Relaxed structures: Ti2N2S

Hydrostatic pressure was applied to Ti2N2S. The atoms and the lattice relaxed at each pressure.

Ti2N2S (Cmc21), at 2 GPa, relaxed in PBEsol (Quantum ESPRESSO):
{"group": "Cmc2_1", "cell": {"a": 11.086, "b": 5.79, "c": 5.217}, "sites": [["N", "8b", 0.2104, 0.1334, 0.1441], ["S", "4a", 0, 0.2879, 0.6266], ["Ti", "8b", 0.178, 0.1575, 0.789]]}

Ti2N2S (Cmc21), at 4 GPa, relaxed in PBEsol (Quantum ESPRESSO):
{"group": "Cmc2_1", "cell": {"a": 10.921, "b": 5.68, "c": 5.159}, "sites": [["N", "8b", 0.2059, 0.1385, 0.1513], ["S", "4a", 0, 0.2977, 0.6067], ["Ti", "8b", 0.1747, 0.1596, 0.7917]]}

Ti2N2S (started in Cmc21), at 8 GPa, relaxed in PBEsol (Quantum ESPRESSO):
{"group": "Cmcm", "cell": {"a": 10.965, "b": 6.442, "c": 3.985}, "sites": [["N", "8g", 0.1932, 0.1416, 0.75], ["S", "4c", 0, 0.3388, 0.25], ["Ti", "8g", 0.1747, 0.1605, 0.25]]}
